Crystal record: HfZr2MoN4 (P3m1)

The starting structure is that of ZrN (P-3m1), with 1/4 of the Zr replaced by Mo and 1/4 of the Zr replaced by Hf in one ordered arrangement.

The geometry is from r2SCAN (our DFT code, 500 eV cutoff) under symmetry constraints. Values from the hybrid HSE06 (our DFT code) and PBEsol (our DFT code) follow a separate relaxation.

Computing times, on virtual CPUs of a shared AMD EPYC server
Method | k-points | One run
r2SCAN (our DFT code) | 15×15×4 | 1.7 min on 1 CPU
PBEsol (our DFT code) | 15×15×4 | 50 s on 1 CPU
r2SCAN+SOC (our DFT code) | 15×15×4 | 4.1 min on 1 CPU
HSE06 (our DFT code) | 12×12×3 | 96 s on 6 CPUs
RPA@r2SCAN (VASP) | n/a | not given
PBEsol+DMFT (w2dynamics) | 16×16×4 | not given
One run is the wall time to compute the 8-atom cell from scratch, at fixed geometry with those k-points, plus any analysis of its bands, orbitals and charges, which differs between methods. The RPA's time for a cell covers about twenty starts of its program, on the primitive cell and several k-meshes, which count as one run. DMFT's k-points and times are for primitive cells, which can have fewer atoms, and one run covers its bands and all the iterations of its loop.

HSE06 tends to make a metal's bands too wide and its moments too large, so a GGA is often nearer to measurement. The density of states is a broadened average over interpolated bands, and can be 20% or more from the value at the Fermi level itself.

Property | Method and value
Formation energy (eV/atom) | r2SCAN gives −1.397, HSE06 gives −1.276, PBEsol gives −1.417
Volume per atom (Å³) | r2SCAN gives 11.40, HSE06 gives 11.23, PBEsol gives 11.15
Density of states at E_F (states/eV per atom) | r2SCAN gives 0.52, HSE06 gives 0.34, PBEsol gives 0.56
Highest phonon at Γ (cm⁻¹) | PBEsol gives 619

It has no band gap in r2SCAN, and the states at the Fermi level are mainly Mo d and Zr d. It has none in HSE06 either. Dynamical mean-field theory (PBEsol+DMFT in w2dynamics; U = 3.7 eV and J = 0.53 eV on Mo d; a static U of 6 eV on N p) describes the paramagnet at 600 K. Such results depend on U and J, and some true Mott insulators stay metals. The paramagnet is a Fermi liquid. It has a mass enhancement of 1.1 and no large unscreened d moment.

At 0 K, PBEsol finds it unstable, with imaginary vibration at the zone centre (down to 45i cm⁻¹). The RPA's numerical error is about 5 meV per atom in a crystal with a clear gap and 15 in one without, or at times three times that, so it doesn't resolve smaller differences. In RPA@r2SCAN (VASP), at the r2SCAN geometry, this crystal's formation energy from the elements is −1.293 eV/atom.

data_HfZr2MoN4
_symmetry_space_group_name_H-M 'P3m1'
_symmetry_Int_Tables_number 156
_cell_length_a 3.09
_cell_length_b 3.09
_cell_length_c 11.028
_cell_angle_alpha 90
_cell_angle_beta 90
_cell_angle_gamma 120
loop_
_atom_site_label
_atom_site_fract_x
_atom_site_fract_y
_atom_site_fract_z
N1 0.3333 0.6667 0.9888
N2 0.3333 0.6667 0.2509
N3 0.3333 0.6667 0.5036
N4 0.3333 0.6667 0.7552
Zr1 0 0 0.3764
Zr2 0.6667 0.3333 0.1254
Mo1 0 0 0.8755
Hf1 0.6667 0.3333 0.6242